Crystal record: In3Sc3B2N8 (P3m1)

This crystal was modelled from In3Ga3B2N8 (P3m1; itself made from InN by substitution) by replacing Ga by Sc.

Method
PBE: plane-wave DFT (VASP), gave the structure
MACE-MPA-0: machine-learned potential, relaxed for itself

Computing times, on virtual CPUs of a shared server
Method | k-points | One run
PBE (VASP) | 9×9×1 | 4.1 min on 1 CPU
MACE-MPA-0 | n/a | under 1 s on 1 CPU
One run is the wall time to compute the 16-atom cell from scratch, at fixed geometry with those k-points, plus any analysis of its bands, orbitals and charges, which differs between methods.

A machine-learned potential finds that this structure, once disturbed, distorts and gains at least 303 meV per atom.

Properties
Property | PBE | MACE-MPA-0
Band gap (eV) | 0.40 | n/a
Formation energy (eV/atom) | −0.396 | −0.442
Volume per atom (Å³) | 13.15 | 13.18
Harmonic-mean electron mass (m_e) | 0.195 | n/a
Harmonic-mean hole mass (m_e) | 0.48 | n/a

In PBE the gap is direct; the valence edge is mainly N p.

Stability
At 0 K, MACE-MPA-0 finds it unstable, with imaginary vibration at the zone centre (down to 284i cm⁻¹).

Structure
The crystal is trigonal (P3m1). Its primitive cell in POSCAR format:
In3Sc3B2N8
1.0
3.3573 0 0
-1.6786 2.9075 0
0 0 21.5559
B N Sc In
2 8 3 3
Direct
0 0 0.1231
0 0 0.8913
0 0 0.1911
0.6667 0.3333 0.0988
0 0 0.4608
0.6667 0.3333 0.3298
0 0 0.7335
0.6667 0.3333 0.6028
0 0 0.9593
0.6667 0.3333 0.8668
0 0 0.3647
0 0 0.6373
0.6667 0.3333 0.7696
0.6667 0.3333 0.9979
0.6667 0.3333 0.2301
0.6667 0.3333 0.5031

Sc has 4 N at 2.07 to 2.10 Å; In has 4 N at 2.11 to 2.17 Å; B has 4 N at 1.46 to 2.01 Å.